CsRbBa2P2 (P-4m2)

CsRbBa2P2 was derived from KBaSb (F-43m) by replacing Sb by P, then making a 1 + 1 superlattice of K and Rb (001) planes, then replacing K by Cs.

The geometry is from HSE06 (our DFT code, 420 eV cutoff) under symmetry constraints. Single-point runs followed with RPA@r2SCAN (VASP). Values from r2SCAN (our DFT code) follow a separate relaxation.

Computing times, on virtual CPUs of a shared AMD EPYC server
Method | k-points | One run
HSE06 (our DFT code) | 5×5×4 | 73 s on 2 CPUs
HSE06 (VASP) | 3×3×2 | not given
r2SCAN (our DFT code) | 5×5×4 | 44 s on 1 CPU
r2SCAN (Quantum ESPRESSO) | 5×5×4 | not given
MS-B86bl (VASP) | 5×5×4 | not given
DD-RSH-CAM (VASP) | 3×3×2 | not given
RPA@r2SCAN (VASP) | n/a | not given
One run is the wall time to compute the 6-atom cell from scratch, at fixed geometry with those k-points, plus any analysis of its bands, orbitals and charges, which differs between methods. One run of DD-RSH-CAM (VASP) leaves out the run for its permittivity. Semilocal runs correct the energies, forces and stresses of HSE06 (VASP) for a coarse k-mesh, and a single run's time leaves them out. The RPA's time for a cell covers about twenty starts of its program, on the primitive cell and several k-meshes, which count as one run.

The formation energy's elemental references include orthorhombic P. The RPA's numerical error is about 5 meV per atom in a crystal with a clear gap and 15 in one without, or at times three times that, so it doesn't resolve smaller differences.

data_CsRbBa2P2
_symmetry_space_group_name_H-M 'P-4m2'
_symmetry_Int_Tables_number 115
_cell_length_a 5.558
_cell_length_b 5.558
_cell_length_c 7.858
_cell_angle_alpha 90
_cell_angle_beta 90
_cell_angle_gamma 90
loop_
_atom_site_label
_atom_site_fract_x
_atom_site_fract_y
_atom_site_fract_z
Rb1 0 0 0
Cs1 0.5 0.5 0.5
P1 0.5 0 0.2438
Ba1 0.5 0.5 0
Ba2 0 0 0.5

Property | HSE06 | r2SCAN | RPA@r2SCAN
Band gap (eV) | 1.43 | 1.13 | n/a
Formation energy (eV/atom) | −0.652 | −0.756 | −0.721
Volume per atom (Å³) | 40.46 | 40.61 | n/a
Bulk modulus (GPa) | 23 | 23 | n/a

In HSE06 the gap is indirect; the conduction edge is mainly P s and Ba s. All-electron WC in the program Elk disagrees on the band gap, giving 0.71 eV. Local-orbital PBEsol in the program CP2K disagrees on the band gap, giving 0.75 eV. The cohesive energies that follow leave out zero-point motion and spin-orbit coupling. Auxiliary-field quantum Monte Carlo (AFQMC, in our DFT code with VASP) gives a cohesive energy of 2.73 ± 0.10 eV/atom at the HSE06 geometry, while PBEsol gives 2.86, r2SCAN gives 2.80, Hartree-Fock gives 1.36 and the RPA on Hartree-Fock's orbitals gives 2.49.

At 0 K, PBEsol in our DFT code finds no imaginary vibration at the zone centre, though the machine-learned potential PET-OMat-S finds almost no stiffness against one strain.